Relaxed structures: Pt3Se2Te4

Films of Pt3Se2Te4 with (010) faces were cut to different thicknesses. Each has the bulk's composition, and bare surfaces. Indices refer to the conventional cell of the ordered crystal (Cm). On the hexagonal axes of the simpler crystal in which Se and Te aren't told apart, (010) is of the type {11-20}. The in-plane lattice was held at the bulk's, and all atoms relaxed.

The (010) surface of Pt3Se2Te4 (Cm), 4.0 Å film, relaxed in PBE:
18
Lattice="8.7802 -0.2851 0 -0.7511 12.7033 0 0 0 14.9841" pbc="T T F"
Se 6.546 -0.082 5.689
Te 7.621 9.843 5.809
Te 5.177 2.234 6.408
Te 1.738 5.959 6.769
Pt 5.308 10.495 6.821
Se 2.897 10.651 6.751
Pt 7.956 12.282 6.773
Te 0.403 2.371 7.011
Pt 2.5 8.338 7.414
Pt 2.875 1.986 7.57
Te 0.027 8.722 7.973
Pt 5.684 4.144 8.163
Se 3.273 4.299 8.233
Pt 8.331 5.93 8.211
Te 1.363 12.311 8.215
Te 4.802 8.586 8.576
Te 7.996 3.491 9.175
Se 6.17 6.27 9.295

The (010) surface of Pt3Se2Te4 (Cm), 6.0 Å film, relaxed in PBE:
27
Lattice="8.7802 -0.2851 0 -0.7511 12.7033 0 0 0 16.9682" pbc="T T F"
Te 0.205 1.873 6.544
Te 7.735 10.565 6.525
Te 2.194 6.485 6.618
Te 5.372 2.142 6.671
Se 5.923 5.907 6.67
Pt 8.369 6.087 6.729
Se 2.715 10.205 6.684
Pt 2.79 2.055 6.849
Pt 5.15 10.425 6.814
Te 2.628 -0.039 8.484
Te 8.299 4.033 8.484
Se 3.011 4.055 8.484
Pt 5.637 4.103 8.484
Te 5.205 8.34 8.484
Te -0.27 8.393 8.484
Pt 2.469 8.411 8.484
Se 5.335 12.38 8.484
Pt 7.968 12.408 8.484
Pt 2.79 2.055 10.119
Pt 8.369 6.087 10.239
Pt 5.15 10.425 10.155
Te 5.372 2.142 10.297
Se 5.923 5.907 10.298
Se 2.715 10.205 10.284
Te 0.205 1.873 10.425
Te 2.194 6.485 10.35
Te 7.735 10.565 10.444

The (010) surface of Pt3Se2Te4 (Cm), 7.9 Å film, relaxed in PBE:
36
Lattice="8.7802 -0.2851 0 -0.7511 12.7033 0 0 0 18.9524" pbc="T T F"
Te 5.286 2.652 6.343
Te 1.982 6.605 6.335
Te 0.279 1.538 6.413
Se 5.819 5.335 6.446
Te 7.773 11.008 6.354
Se 2.852 10.222 6.531
Pt 8.257 5.762 6.647
Pt 5.195 10.701 6.773
Pt 2.777 2.148 6.858
Te -0.238 8.163 8.275
Pt 2.439 8.412 8.314
Te 5.102 8.544 8.311
Te 8.274 4.018 8.573
Se 5.493 12.289 8.646
Pt 0.018 0.011 8.662
Te 2.684 0.2 8.675
Pt 5.608 3.984 8.671
Se 3.038 3.819 8.76
Se 2.663 10.17 10.192
Se 5.868 5.937 10.306
Pt -0.358 6.362 10.29
Te 2.308 6.552 10.277
Pt 5.232 10.336 10.281
Te 7.898 10.369 10.379
Pt 2.815 2.061 10.638
Te 5.477 2.192 10.641
Te 0.137 1.812 10.677
Pt 2.401 8.499 12.094
Pt 5.571 4.349 12.179
Pt 7.882 12.113 12.305
Se 3.227 3.87 12.422
Te -0.096 7.89 12.54
Se 5.444 11.687 12.506
Te 2.357 0.254 12.617
Te 8.148 4.656 12.599
Te 4.91 9.004 12.609
